Relaxed structures: TiPt6Sn

One point defect at a time was put into TiPt6Sn: Ti vacancy; Ti-on-Sn antisite; Pt-on-Sn antisite. The perfect cell has 32 atoms. Its lattice was held, and the atoms relaxed.

A neutral Ti vacancy in TiPt6Sn (P4/mmm), 32-atom cell, relaxed in r2SCAN:
{"group": "I4/mmm", "cell": {"a": 7.934, "c": 15.962}, "sites": [["Pt", "8f", 0.25, 0.25, 0.25], ["Pt", "8h", 0.2492, 0.2492, 0.5], ["Pt", "16n", 0, 0.25, 0.3805], ["Pt", "16n", 0, 0.2503, 0.1177], ["Sn", "4d", 0, 0.5, 0.25], ["Sn", "4e", 0, 0, 0.2461], ["Ti", "2b", 0, 0, 0.5], ["Ti", "4c", 0, 0.5, 0]]}

A neutral Ti vacancy in TiPt6Sn (P4/mmm), 32-atom cell, relaxed in PBEsol:
{"group": "I4/mmm", "cell": {"a": 7.892, "c": 15.883}, "sites": [["Pt", "8f", 0.25, 0.25, 0.25], ["Pt", "8h", 0.2492, 0.2492, 0.5], ["Pt", "16n", 0, 0.25, 0.1177], ["Pt", "16n", 0, 0.2501, 0.3806], ["Sn", "4d", 0, 0.5, 0.25], ["Sn", "4e", 0, 0, 0.2465], ["Ti", "2b", 0, 0, 0.5], ["Ti", "4c", 0, 0.5, 0]]}

A neutral Ti-on-Sn antisite in TiPt6Sn (P4/mmm), 32-atom cell, relaxed in r2SCAN:
{"group": "I4/mmm", "cell": {"a": 7.934, "c": 15.962}, "sites": [["Pt", "8f", 0.25, 0.25, 0.25], ["Pt", "8h", 0.2443, 0.2443, 0], ["Pt", "16n", 0, 0.2448, 0.1283], ["Pt", "16n", 0, 0.2514, 0.369], ["Sn", "2b", 0, 0, 0.5], ["Sn", "4c", 0, 0.5, 0], ["Ti", "2a", 0, 0, 0], ["Ti", "4d", 0, 0.5, 0.25], ["Ti", "4e", 0, 0, 0.2491]]}

A neutral Ti-on-Sn antisite in TiPt6Sn (P4/mmm), 32-atom cell, relaxed in PBEsol:
{"group": "I4/mmm", "cell": {"a": 7.892, "c": 15.883}, "sites": [["Pt", "8f", 0.25, 0.25, 0.25], ["Pt", "8h", 0.2443, 0.2443, 0], ["Pt", "16n", 0, 0.2448, 0.1283], ["Pt", "16n", 0, 0.2513, 0.369], ["Sn", "2b", 0, 0, 0.5], ["Sn", "4c", 0, 0.5, 0], ["Ti", "2a", 0, 0, 0], ["Ti", "4d", 0, 0.5, 0.25], ["Ti", "4e", 0, 0, 0.2492]]}

A neutral Pt-on-Sn antisite in TiPt6Sn (P4/mmm), 32-atom cell, relaxed in r2SCAN:
{"group": "I4/mmm", "cell": {"a": 7.934, "c": 15.962}, "sites": [["Pt", "2a", 0, 0, 0], ["Pt", "8f", 0.25, 0.25, 0.25], ["Pt", "8h", 0.249, 0.249, 0], ["Pt", "16n", 0, 0.2487, 0.1309], ["Pt", "16n", 0, 0.2498, 0.3691], ["Sn", "2b", 0, 0, 0.5], ["Sn", "4c", 0, 0.5, 0], ["Ti", "4d", 0, 0.5, 0.25], ["Ti", "4e", 0, 0, 0.2484]]}

A neutral Pt-on-Sn antisite in TiPt6Sn (P4/mmm), 32-atom cell, relaxed in PBEsol:
{"group": "I4/mmm", "cell": {"a": 7.892, "c": 15.883}, "sites": [["Pt", "2a", 0, 0, 0], ["Pt", "8f", 0.25, 0.25, 0.25], ["Pt", "8h", 0.2485, 0.2485, 0], ["Pt", "16n", 0, 0.2483, 0.1308], ["Pt", "16n", 0, 0.2499, 0.3692], ["Sn", "2b", 0, 0, 0.5], ["Sn", "4c", 0, 0.5, 0], ["Ti", "4d", 0, 0.5, 0.25], ["Ti", "4e", 0, 0, 0.2486]]}
